Relaxed structures: HfNbN2

In HfNbN2, every Nb atom was replaced by Mo or Ta. Each began in the structure of HfNbN2, and the atoms and the lattice relaxed within its symmetry.

HfNbN2 (P-6m2), relaxed in WC (SIESTA):
{"group": "P-6m2", "cell": {"a": 3.032, "c": 5.525}, "sites": [["Hf", "1c", "1/3", "2/3", 0], ["N", "2g", 0, 0, 0.2562], ["Nb", "1f", "2/3", "1/3", 0.5]]}

HfMoN2 (P-6m2), relaxed in r2SCAN (our DFT code):
{"group": "P-6m2", "cell": {"a": 2.98, "c": 5.607}, "sites": [["Hf", "1c", "1/3", "2/3", 0], ["Mo", "1f", "2/3", "1/3", 0.5], ["N", "2g", 0, 0, 0.2665]]}

HfMoN2 (P-6m2), relaxed in WC (SIESTA):
{"group": "P-6m2", "cell": {"a": 2.986, "c": 5.533}, "sites": [["Hf", "1c", "1/3", "2/3", 0], ["Mo", "1f", "2/3", "1/3", 0.5], ["N", "2g", 0, 0, 0.2615]]}

HfTaN2 (P-6m2), relaxed in WC (SIESTA):
{"group": "P-6m2", "cell": {"a": 3.023, "c": 5.536}, "sites": [["Hf", "1c", "1/3", "2/3", 0], ["N", "2g", 0, 0, 0.2587], ["Ta", "1f", "2/3", "1/3", 0.5]]}

HfMoN2 (P-6m2), held on the lattice of HfNbN2, relaxed in PBEsol (our DFT code):
{"group": "P-6m2", "cell": {"a": 3.025, "c": 5.503}, "sites": [["Hf", "1c", "1/3", "2/3", 0], ["Mo", "1f", "2/3", "1/3", 0.5], ["N", "2g", 0, 0, 0.2625]]}

HfMoN2 (P-6m2), held on the lattice of HfNbN2, relaxed in r2SCAN (our DFT code):
{"group": "P-6m2", "cell": {"a": 3.039, "c": 5.554}, "sites": [["Hf", "1c", "1/3", "2/3", 0], ["Mo", "1f", "2/3", "1/3", 0.5], ["N", "2g", 0, 0, 0.2635]]}

HfMoN2 (P-6m2), held on the lattice of HfNbN2, relaxed in WC (SIESTA):
{"group": "P-6m2", "cell": {"a": 3.032, "c": 5.525}, "sites": [["Hf", "1c", "1/3", "2/3", 0], ["Mo", "1f", "2/3", "1/3", 0.5], ["N", "2g", 0, 0, 0.2604]]}
